Monoclinic Mo3RuCN3 from first principles

The starting structure is that of MoN (P-6m2), with 1/4 of the Mo replaced by Ru and 1/4 of the N replaced by C in one ordered arrangement.

Method
Structure relaxed by r2SCAN in our DFT code. Relaxed separately: the hybrid HSE06 (our DFT code) and PBEsol (our DFT code).

Computing times, on virtual CPUs of a shared AMD EPYC server
Method | k-points | One run
r2SCAN (our DFT code) | 8×13×7 | 2.1 min on 1 CPU
r2SCAN (VASP) | 8×13×7 | not given
PBEsol (our DFT code) | 8×13×7 | 73 s on 1 CPU
r2SCAN+SOC (our DFT code) | 8×13×7 | 2.5 min on 2 CPUs
HSE06 (our DFT code) | 7×11×6 | 80 s on 4 CPUs
One run is the wall time to compute the 8-atom cell from scratch, at fixed geometry with those k-points, plus any analysis of its bands, orbitals and charges, which differs between methods.

The formation energy's elemental references include diamond-cubic C. HSE06 tends to make a metal's bands too wide and its moments too large, so a GGA is often nearer to measurement. The density of states is a broadened average over interpolated bands, and can be 20% or more from the value at the Fermi level itself.

Structure
data_Mo3RuCN3
_symmetry_space_group_name_H-M 'Pm'
_symmetry_Int_Tables_number 6
_cell_length_a 4.984
_cell_length_b 2.872
_cell_length_c 5.718
_cell_angle_alpha 90
_cell_angle_beta 93.24
_cell_angle_gamma 90
loop_
_atom_site_label
_atom_site_fract_x
_atom_site_fract_y
_atom_site_fract_z
C1 0.659 0.5 0.7524
N1 0.7053 0.5 0.2101
N2 0.1539 0 0.758
N3 0.1633 0 0.2536
Mo1 0.0047 0.5 0.9891
Mo2 0.9842 0.5 0.4932
Mo3 0.5115 0 0.0079
Ru1 0.4847 0 0.5357

Stability
At 0 K, PBEsol finds it unstable against strain.

Properties
Property | Method and value
Formation energy (eV/atom) | r2SCAN gives −0.194, HSE06 gives −0.101, PBEsol gives −0.255
Volume per atom (Å³) | r2SCAN gives 10.21, HSE06 gives 10.03, PBEsol gives 10.01
Density of states at E_F (states/eV per atom) | r2SCAN gives 0.35, HSE06 gives 0.20, PBEsol gives 0.39
Highest phonon at Γ (cm⁻¹) | PBEsol gives 735

It has no band gap in r2SCAN, and the states at the Fermi level are mainly Mo d and Ru d. It has none in HSE06 either. The machine-learned potential SevenNet-0 disagrees on the highest TO phonon at Γ, giving 536 cm⁻¹.